Relaxed structures: BaSrO2

In BaSrO2, one Sr atom in 7 was replaced by Sc or Y. All runs used one cell of 28 atoms, in which the atoms and the lattice relaxed.

Sc substituting for Sr in BaSrO2 (R-3m), 1 in 7, relaxed in LDA (VASP):
{"group": "R-3", "cell": {"a": 9.696, "c": 18.241}, "sites": [["Ba", "3b", 0, 0, 0.5], ["Ba", "18f", 0.0433, 0.2359, 0.1649], ["O", "6c", 0, 0, 0.2561], ["O", "18f", 0.0363, 0.2044, 0.9312], ["O", "18f", 0.0523, 0.2421, 0.4105], ["Sc", "3a", 0, 0, 0], ["Sr", "18f", 0.0515, 0.2418, 0.6665]]}

Y substituting for Sr in BaSrO2 (R-3m), 1 in 7, relaxed in LDA (VASP):
{"group": "R-3", "cell": {"a": 9.751, "c": 18.321}, "sites": [["Ba", "3b", 0, 0, 0.5], ["Ba", "18f", 0.0442, 0.238, 0.1669], ["O", "6c", 0, 0, 0.2561], ["O", "18f", 0.0394, 0.2147, 0.9283], ["O", "18f", 0.0506, 0.2407, 0.4102], ["Sr", "18f", 0.0494, 0.2392, 0.6664], ["Y", "3a", 0, 0, 0]]}
